Computed properties of BaMgAu2In2 (P-3m1)

BaMgAu2In2 was modelled from SrMgAu2Ga2 (P-3m1) by replacing Ga by In, then replacing Sr by Ba.

How was it computed?
Our DFT code relaxed the cell in r2SCAN, with our DFT code's soft PAW datasets, plane waves to 500 eV, Gaussian smearing of 0.1 eV. A copy was also relaxed with the hybrid HSE06 (our DFT code) and PBEsol (our DFT code).

Computing times, on virtual CPUs of a shared AMD EPYC server
Method | k-points | One run
r2SCAN (our DFT code) | 10×10×6 | 68 s on 1 CPU
r2SCAN (GPAW) | 10×10×6 | not given
PBEsol (our DFT code) | 10×10×6 | 49 s on 1 CPU
r2SCAN+SOC (our DFT code) | 10×10×6 | 75 s on 2 CPUs
HSEsol (our DFT code) | 8×8×5 | 85 s on 6 CPUs
HSE06 (our DFT code) | 8×8×5 | 42 s on 6 CPUs
One run is the wall time to compute the 6-atom cell from scratch, at fixed geometry with those k-points, plus any analysis of its bands, orbitals and charges, which differs between methods.

HSE06 tends to make a metal's bands too wide and its moments too large, so a GGA is often nearer to measurement. The density of states is a broadened average over interpolated bands, and can be 20% or more from the value at the Fermi level itself.

What does the calculation predict?
Property | Method and value
Formation energy (eV/atom) | r2SCAN gives −0.604, HSE06 gives −0.557, PBEsol gives −0.534
Volume per atom (Å³) | r2SCAN gives 25.98, HSE06 gives 26.15, PBEsol gives 25.20
Bulk modulus (GPa) | HSE06 gives 53, PBEsol gives 57
Density of states at E_F (states/eV per atom) | r2SCAN gives 0.41, HSE06 gives 0.37, PBEsol gives 0.48
Shear modulus (GPa) | HSE06 gives 18, PBEsol gives 21

It has no band gap in r2SCAN. It has none in HSEsol or HSE06 either. Local-orbital rev-vdW-DF2 in the program CP2K has no result, as it failed a test of convergence. OFR2 in the program VASP has no result, as it failed a test of convergence.

What is known of its stability?
At 0 K, r2SCAN finds no imaginary vibration at the zone centre.

Where are the atoms?
data_BaMgAu2In2
_symmetry_space_group_name_H-M 'P-3m1'
_symmetry_Int_Tables_number 164
_cell_length_a 4.736
_cell_length_b 4.736
_cell_length_c 8.022
_cell_angle_alpha 90
_cell_angle_beta 90
_cell_angle_gamma 120
loop_
_atom_site_label
_atom_site_fract_x
_atom_site_fract_y
_atom_site_fract_z
Mg1 0 0 0.5
In1 0.6667 0.3333 0.3049
Ba1 0 0 0
Au1 0.3333 0.6667 0.3276